Relaxed structures: HgZnSTe

In HgZnSTe, one Te atom in 6 (next to 1 Hg and 3 Zn) was replaced by As, Sb or Bi. All runs used one cell of 24 atoms, in which the atoms and the lattice relaxed.

HgZnSTe (P2), relaxed in rVV10:
{"group": "P2", "cell": {"a": 7.472, "b": 4.297, "c": 9.732, "beta": 91.64}, "sites": [["Hg", "1d", 0.5, 0.1599, 0.5], ["Hg", "2e", 0.1827, 0.1515, 0.1861], ["S", "1c", 0.5, 0.9837, 0], ["S", "2e", 0.2396, 0.7237, 0.3577], ["Te", "1a", 0, 0.5468, 0], ["Te", "2e", 0.2368, 0.2514, 0.6842], ["Zn", "1b", 0, 0.6264, 0.5], ["Zn", "2e", 0.3187, 0.7149, 0.8506]]}

HgZnSTe (P2), relaxed in HSE06+D3(BJ):
{"group": "P2", "cell": {"a": 7.144, "b": 4.156, "c": 9.46, "beta": 91.26}, "sites": [["Hg", "1d", 0.5, 0.0651, 0.5], ["Hg", "2e", 0.2038, 0.1694, 0.1822], ["S", "1c", 0.5, 0.9996, 0], ["S", "2e", 0.2456, 0.7225, 0.3501], ["Te", "1a", 0, 0.5502, 0], ["Te", "2e", 0.236, 0.2591, 0.6795], ["Zn", "1b", 0, 0.6007, 0.5], ["Zn", "2e", 0.3017, 0.7412, 0.8485]]}

As substituting for Te (next to 1 Hg and 3 Zn) in HgZnSTe (P2), 1 in 6, relaxed in r2SCAN+D3(BJ):
24
Lattice="-0.0392 -8.3736 0.0299 7.2426 -4.1522 -0.0544 -0.0702 4.1525 9.3616" pbc="T T T"
S 3.557 -8.473 -0.001
Te 7.228 -6.045 -0.043
Zn 4.986 -9.489 1.421
Zn 4.96 -5.32 1.374
Hg 1.494 -7.688 1.671
Hg 1.391 -3.492 1.771
Te 5.563 -3.136 2.936
Te 5.432 -7.31 2.989
S 1.7 -5.391 3.324
S 1.707 -1.167 3.305
Hg 3.549 -3.631 4.632
Zn -0.051 -1.709 4.702
Hg 3.446 -7.698 4.811
Zn 0.054 -6.009 4.879
S 5.401 -5.338 6.024
S 5.433 -1.149 5.989
Te 1.607 -3.131 6.406
As 1.611 1.095 6.401
Hg 5.855 -3.464 7.516
Hg 5.702 -7.716 7.661
Zn 2.05 -0.936 7.768
Zn 2.256 -5.506 7.888
Te 7.141 -6.065 9.321
S 3.486 -0.088 9.329

As substituting for Te (next to 1 Hg and 3 Zn) in HgZnSTe (P2), 1 in 6, relaxed in rVV10:
24
Lattice="-0.0534 -8.5708 0.0207 7.4346 -4.2388 -0.0712 -0.0796 4.2612 9.5547" pbc="T T T"
Te 7.397 -6.187 -0.067
Zn 5.038 -9.717 1.439
Zn 5.005 -5.452 1.383
Hg 1.395 -7.92 1.71
Hg 1.289 -3.626 1.821
Te 5.552 -7.458 3.015
Te 5.694 -3.197 2.952
S 1.731 -5.516 3.41
S 1.739 -1.193 3.388
Hg 3.636 -3.55 4.705
Zn -0.033 -1.68 4.824
Hg 3.519 -7.779 4.884
Zn 0.08 -6.025 5.005
S 5.547 -5.442 6.091
S 5.597 -1.166 6.062
Te 1.64 -3.195 6.532
As 1.654 1.129 6.547
Hg 6.023 -3.577 7.666
Hg 5.896 -7.911 7.772
Zn 2.186 -0.998 7.898
Zn 2.463 -5.783 8.105
Te 7.308 -6.191 9.48
S 3.565 -4.4 9.52
S 3.567 -0.055 9.483

As substituting for Te (next to 1 Hg and 3 Zn) in HgZnSTe (P2), 1 in 6, relaxed in HSE06+D3(BJ):
24
Lattice="-0.0248 -8.2789 0.025 7.1542 -4.1173 -0.0226 -0.033 4.1106 9.2443" pbc="T T T"
Zn 4.967 -9.363 1.429
Zn 4.947 -5.241 1.386
Hg 1.555 -7.555 1.627
Hg 1.48 -3.405 1.737
Te 5.521 -3.101 2.946
Te 5.421 -7.232 2.988
S 1.741 -1.137 3.234
S 1.725 -5.33 3.255
Hg 3.529 -3.805 4.59
Zn -0.018 -1.674 4.645
Hg 3.432 -7.786 4.764
Zn 0.058 -5.952 4.799
S 5.335 -5.295 6.008
S 5.349 -1.142 5.978
Te 1.608 -3.104 6.316
As 1.58 1.069 6.32
Hg 5.686 -3.384 7.484
Hg 5.602 -7.588 7.611
Zn 2.03 -0.922 7.693
Zn 2.259 -5.395 7.751
S 3.522 -4.222 9.23
S 3.494 -0.047 9.232
Te -0.016 2.24 9.242
Te -0.046 -1.879 9.254

Sb substituting for Te (next to 1 Hg and 3 Zn) in HgZnSTe (P2), 1 in 6, relaxed in r2SCAN+D3(BJ):
24
Lattice="-0.0702 -8.4187 0.0881 7.291 -4.1472 -0.0337 -0.0654 4.1092 9.4174" pbc="T T T"
Te 7.263 -6.063 -0.005
Te 7.21 -10.266 0.051
S 3.53 -8.434 0.126
S 3.537 -4.264 0.051
Zn 4.979 -5.345 1.406
Zn 4.98 -9.507 1.483
Hg 1.446 -7.701 1.821
Hg 1.464 -3.506 1.784
Te 5.51 -7.316 3.013
Te 5.526 -3.122 2.954
S 1.692 -1.195 3.337
S 1.648 -5.42 3.384
Zn 7.224 -5.86 4.707
Hg 3.579 -3.718 4.703
Zn -0.095 -6.035 4.828
Hg 3.571 -7.867 4.851
S 5.448 -1.163 6.048
S 5.425 -5.377 6.087
Sb 1.599 1.032 6.413
Te 1.62 -3.197 6.457
Hg 5.905 -3.561 7.634
Hg 5.85 -7.805 7.732
Zn 2.239 -5.454 8.044
Zn 2.067 -1.125 7.973

Sb substituting for Te (next to 1 Hg and 3 Zn) in HgZnSTe (P2), 1 in 6, relaxed in rVV10:
24
Lattice="-0.0804 -8.5883 0.068 7.4863 -4.2238 -0.0548 -0.0755 4.2166 9.6199" pbc="T T T"
Te 7.409 -10.469 0.004
Te 7.452 -6.185 -0.037
S 3.653 -4.33 0.007
S 3.65 -8.595 0.081
Zn 5.038 -5.49 1.396
Zn 5.054 -9.719 1.487
Hg 1.338 -7.925 1.841
Hg 1.355 -3.642 1.826
Te 5.646 -7.449 3.039
Te 5.678 -3.18 2.983
S 1.731 -1.215 3.434
S 1.684 -5.531 3.473
Hg 3.662 -3.589 4.772
Zn -0.065 -1.668 4.847
Hg 3.635 -7.859 4.911
Zn -0.1 -6.05 4.925
S 5.602 -1.168 6.134
S 5.581 -5.465 6.166
Te 1.658 -3.257 6.591
Sb 1.627 1.066 6.567
Hg 6.044 -3.637 7.792
Hg 6.018 -7.958 7.853
Zn 2.229 -1.189 8.121
Zn 2.456 -5.662 8.213

Bi substituting for Te (next to 1 Hg and 3 Zn) in HgZnSTe (P2), 1 in 6, relaxed in r2SCAN+D3(BJ):
24
Lattice="-0.1274 -8.3143 0.1395 7.3616 -4.045 0.0023 -0.0231 3.9988 9.5361" pbc="T T T"
Te 7.292 -5.938 0.041
Te 7.21 -10.121 0.146
S 3.518 -4.193 0.117
S 3.466 -8.314 0.244
Zn 5.005 -5.26 1.44
Zn 4.972 -9.364 1.557
Hg 1.484 -3.438 1.839
Hg 1.463 -7.581 1.958
Te 5.557 -3.069 3.002
Te 5.553 -7.2 3.076
S 1.682 -1.233 3.406
S 1.607 -5.365 3.468
Zn 7.175 -9.964 4.828
Zn 7.259 -5.73 4.769
Hg 3.648 -3.538 4.818
Hg 3.648 -7.649 4.958
S 5.555 -1.144 6.124
S 5.498 -5.303 6.196
Bi 1.608 0.921 6.452
Te 1.657 -3.235 6.582
Hg 6.026 -3.551 7.788
Hg 5.971 -7.717 7.858
Zn 2.119 -1.276 8.238
Zn 2.201 -5.466 8.305

Bi substituting for Te (next to 1 Hg and 3 Zn) in HgZnSTe (P2), 1 in 6, relaxed in rVV10:
24
Lattice="-0.118 -8.5048 0.0956 7.5399 -4.1492 -0.0263 -0.0375 4.1441 9.7205" pbc="T T T"
S 3.661 -4.277 0.027
Te 7.432 -10.348 0.068
S 3.641 -8.491 0.13
Zn 5.093 -5.391 1.417
Zn 5.067 -9.566 1.549
Hg 1.284 -7.857 1.925
Hg 1.335 -3.595 1.859
Te 5.693 -3.119 3.021
Te 5.685 -7.333 3.09
S 1.654 -5.474 3.535
S 1.733 -1.227 3.49
Zn 7.351 -10.05 4.87
Zn 7.464 -5.782 4.864
Hg 3.711 -3.488 4.851
Hg 3.688 -7.707 4.978
S 5.681 -1.146 6.213
S 5.64 -5.404 6.263
Bi 1.613 0.976 6.607
Te 1.698 -3.288 6.677
Hg 6.099 -3.615 7.938
Hg 6.108 -7.868 7.957
Zn 2.321 -1.358 8.347
Zn 2.512 -5.718 8.421
Te 7.451 -1.939 9.706

Bi substituting for Te (next to 1 Hg and 3 Zn) in HgZnSTe (P2), 1 in 6, relaxed in HSE06+D3(BJ):
24
Lattice="-0.0393 -8.1619 0.0561 7.2432 -4.0474 -0.0217 -0.0429 4.0212 9.5017" pbc="T T T"
S 3.578 -4.065 0.045
Te 7.196 -9.987 0.052
S 3.57 -8.112 0.063
Zn 5.025 -5.159 1.409
Zn 4.988 -9.19 1.458
Hg 1.442 -7.461 1.826
Hg 1.521 -3.353 1.76
Te 5.547 -7.104 3.045
Te 5.477 -3.025 3.003
S 1.762 -1.18 3.322
S 1.692 -5.236 3.365
Zn 7.109 -9.78 4.719
Hg 3.583 -3.754 4.75
Zn -0.025 -1.586 4.749
Hg 3.622 -7.664 4.842
S 5.407 -1.15 6.147
S 5.415 -5.234 6.16
Bi 1.532 0.943 6.393
Te 1.642 -3.112 6.483
Hg 5.801 -7.519 7.784
Hg 5.742 -3.411 7.757
Zn 2.22 -5.3 8.181
Zn 2.15 -1.167 8.164
Te 7.181 -1.884 9.491
